Relaxed structures: Pt2Ge

One point defect at a time was put into Pt2Ge: Ge vacancy (site 1 of 2); Pt vacancy (11-fold site). The perfect cell has 27 atoms. Its lattice was held, and the atoms relaxed.

Pt2Ge (P31m), relaxed in PBEsol (VASP):
{"group": "P31m", "cell": {"a": 6.786, "c": 3.432}, "sites": [["Ge", "1a", 0, 0, 0.5004], ["Ge", "2b", "1/3", "2/3", 0.9994], ["Pt", "3c", 0, 0.2862, 0.0004], ["Pt", "3c", 0, 0.6239, 0.4999]]}

A neutral Ge vacancy (site 1 of 2) in Pt2Ge (P31m), 27-atom cell, relaxed in PBEsol (VASP):
{"group": "R3", "cell": {"a": 11.754, "c": 10.297}, "sites": [["Ge", "3a", 0, 0, 0.2965], ["Ge", "3a", 0, 0, 0.9412], ["Ge", "9b", 0.002, 0.6539, 0.3452], ["Ge", "9b", 0.0075, 0.3486, 0.1661], ["Pt", "9b", 0.0766, 0.5219, 0.9836], ["Pt", "9b", 0.0767, 0.2114, 0.6727], ["Pt", "9b", 0.0958, 0.227, 0.0228], ["Pt", "9b", 0.1712, 0.1024, 0.4853], ["Pt", "9b", 0.1948, 0.7484, 0.5093], ["Pt", "9b", 0.2068, 0.7657, 0.8469]]}

A neutral Pt vacancy (11-fold site) in Pt2Ge (P31m), 27-atom cell, relaxed in PBEsol (VASP):
26
Lattice="-6.7859 0 -3.4322 3.393 5.8768 -3.4322 3.393 -5.8768 -3.4322" pbc="T T T"
Ge 0.037 0 -8.59
Pt -0.966 -1.61 -6.864
Pt -0.966 1.61 -6.864
Ge 3.402 -1.924 -6.826
Pt 1.864 0 -6.791
Ge 3.402 1.924 -6.826
Pt 4.235 0 -5.237
Pt -1.967 -3.713 -5.139
Pt 1.189 -2.229 -5.071
Pt 1.189 2.229 -5.071
Pt -1.967 3.713 -5.139
Pt -2.542 0 -5.035
Ge -0.032 0 -5.013
Pt 2.47 -4.278 -3.523
Ge -3.455 -1.981 -3.507
Ge 3.415 -2.013 -3.475
Pt -4.936 0 -3.507
Ge -3.455 1.981 -3.507
Ge 3.415 2.013 -3.475
Pt 2.47 4.278 -3.523
Pt 2.044 0 -3.402
Pt -1.045 -1.716 -3.318
Pt -1.045 1.716 -3.318
Pt 1.326 -2.267 -1.785
Ge -0.058 0 -1.821
Pt 1.326 2.267 -1.785
